Relaxed structures: HfMoSi

Films of HfMoSi with (001) faces were cut to different thicknesses. Each has the bulk's composition, and bare surfaces. Indices refer to the conventional cell of the ordered crystal (Pnma). The in-plane lattice was held at the bulk's, and all atoms relaxed.

HfMoSi (Pnma), relaxed in PBE (Quantum ESPRESSO):
{"group": "Pnma", "cell": {"a": 6.956, "b": 3.502, "c": 8.203}, "sites": [["Hf", "4c", 0.0436, 0.25, 0.3328], ["Mo", "4c", 0.1341, 0.25, 0.9376], ["Si", "4c", 0.2429, 0.75, 0.1374]]}

The (001) surface of HfMoSi (Pnma), 4.1 Å film, relaxed in PBE (Quantum ESPRESSO):
6
Lattice="6.9564 0 0 0 3.5015 0 0 0 15.7433" pbc="T T F"
Si 5.258 0.875 6.693
Hf 3.131 2.626 6.665
Mo 0.941 0.875 7.426
Mo 6.016 2.626 8.318
Hf 3.826 0.875 9.079
Si 1.699 2.626 9.051

The (001) surface of HfMoSi (Pnma), 8.2 Å film, relaxed in PBE (Quantum ESPRESSO):
12
Lattice="6.9564 0 0 0 3.5015 0 0 0 19.8438" pbc="T T F"
Si 5.234 0.875 6.728
Hf 3.109 2.626 6.664
Mo 0.96 0.875 7.421
Mo 6.061 2.626 8.343
Si 1.721 2.626 9.029
Hf 3.784 0.875 9.269
Hf 0.306 0.875 10.575
Si 5.199 2.626 10.815
Mo 2.583 2.626 11.501
Mo 4.438 0.875 12.423
Si 1.756 0.875 13.116
Hf 6.587 2.626 13.18

The (001) surface of HfMoSi (Pnma), 12.3 Å film, relaxed in PBE (Quantum ESPRESSO):
18
Lattice="6.9564 0 0 0 3.5015 0 0 0 23.9443" pbc="T T F"
Si 5.204 0.875 6.726
Hf 3.073 2.626 6.65
Mo 0.905 0.875 7.414
Mo 6.023 2.626 8.357
Si 1.684 2.626 9.003
Hf 3.742 0.875 9.242
Hf 0.301 0.875 10.586
Si 5.153 2.626 10.828
Mo 2.538 2.626 11.465
Mo 4.419 0.875 12.48
Si 1.804 0.875 13.117
Hf 6.655 2.626 13.359
Hf 3.215 2.626 14.703
Si 5.273 0.875 14.941
Mo 0.933 0.875 15.587
Mo 6.052 2.626 16.53
Si 1.752 2.626 17.219
Hf 3.883 0.875 17.294

The (001) surface of HfMoSi (Pnma), 16.4 Å film, relaxed in PBE (Quantum ESPRESSO):
24
Lattice="6.9564 0 0 0 3.5015 0 0 0 28.0448" pbc="T T F"
Hf 3.099 2.626 6.65
Si 5.228 0.875 6.723
Mo 0.931 0.875 7.416
Mo 6.046 2.626 8.356
Si 1.708 2.626 9.005
Hf 3.769 0.875 9.242
Hf 0.315 0.875 10.582
Si 5.175 2.626 10.826
Mo 2.563 2.626 11.468
Mo 4.428 0.875 12.482
Si 1.806 0.875 13.099
Hf 6.671 2.626 13.339
Hf 3.193 2.626 14.706
Si 5.284 0.875 14.946
Mo 0.949 0.875 15.562
Mo 6.041 2.626 16.577
Si 1.696 2.626 17.219
Hf 3.794 0.875 17.463
Hf 0.29 0.875 18.803
Si 5.186 2.626 19.04
Mo 2.568 2.626 19.689
Mo 4.409 0.875 20.629
Si 1.75 0.875 21.322
Hf 6.577 2.626 21.395
